Relaxed structures: TaC

A uniaxial stress strained TaC along [001]. Positive strain is tensile. The atoms and the rest of the lattice relaxed, so that the only stress is the imposed one.

TaC (Fm-3m), +1.2% uniaxial strain along [001], relaxed in PBEsol (our DFT code):
{"group": "I4/mmm", "cell": {"a": 3.133, "c": 4.493}, "sites": [["C", "2b", 0, 0, 0.5], ["Ta", "2a", 0, 0, 0]]}

TaC (Fm-3m), +1.2% uniaxial strain along [001], relaxed in PBE (VASP):
{"group": "I4/mmm", "cell": {"a": 3.16, "c": 4.533}, "sites": [["C", "2b", 0, 0, 0.5], ["Ta", "2a", 0, 0, 0]]}

TaC (Fm-3m), +1.2% uniaxial strain along [001], relaxed in r2SCAN (our DFT code):
{"group": "I4/mmm", "cell": {"a": 3.149, "c": 4.516}, "sites": [["C", "2b", 0, 0, 0.5], ["Ta", "2a", 0, 0, 0]]}

TaC (Fm-3m), +2.4% uniaxial strain along [001], relaxed in PBEsol (our DFT code):
{"group": "I4/mmm", "cell": {"a": 3.128, "c": 4.547}, "sites": [["C", "2b", 0, 0, 0.5], ["Ta", "2a", 0, 0, 0]]}

TaC (Fm-3m), +2.4% uniaxial strain along [001], relaxed in PBE (VASP):
{"group": "I4/mmm", "cell": {"a": 3.155, "c": 4.586}, "sites": [["C", "2b", 0, 0, 0.5], ["Ta", "2a", 0, 0, 0]]}

TaC (Fm-3m), +2.4% uniaxial strain along [001], relaxed in r2SCAN (our DFT code):
{"group": "I4/mmm", "cell": {"a": 3.143, "c": 4.569}, "sites": [["C", "2b", 0, 0, 0.5], ["Ta", "2a", 0, 0, 0]]}

TaC (Fm-3m), +3.6% uniaxial strain along [001], relaxed in PBEsol (our DFT code):
{"group": "I4/mmm", "cell": {"a": 3.124, "c": 4.6}, "sites": [["C", "2b", 0, 0, 0.5], ["Ta", "2a", 0, 0, 0]]}

TaC (Fm-3m), +3.6% uniaxial strain along [001], relaxed in PBE (VASP):
{"group": "I4/mmm", "cell": {"a": 3.15, "c": 4.64}, "sites": [["C", "2b", 0, 0, 0.5], ["Ta", "2a", 0, 0, 0]]}

TaC (Fm-3m), +3.6% uniaxial strain along [001], relaxed in r2SCAN (our DFT code):
{"group": "I4/mmm", "cell": {"a": 3.138, "c": 4.623}, "sites": [["C", "2b", 0, 0, 0.5], ["Ta", "2a", 0, 0, 0]]}

TaC (Fm-3m), +3.6% uniaxial strain along [001], other dimensions held, relaxed in PBEsol (our DFT code):
{"group": "I4/mmm", "cell": {"a": 3.14, "c": 4.6}, "sites": [["C", "2b", 0, 0, 0.5], ["Ta", "2a", 0, 0, 0]]}

TaC (Fm-3m), +3.6% uniaxial strain along [001], other dimensions held, relaxed in PBE (VASP):
{"group": "I4/mmm", "cell": {"a": 3.167, "c": 4.64}, "sites": [["C", "2b", 0, 0, 0.5], ["Ta", "2a", 0, 0, 0]]}

TaC (Fm-3m), +3.6% uniaxial strain along [001], other dimensions held, relaxed in r2SCAN (our DFT code):
{"group": "I4/mmm", "cell": {"a": 3.155, "c": 4.623}, "sites": [["C", "2b", 0, 0, 0.5], ["Ta", "2a", 0, 0, 0]]}
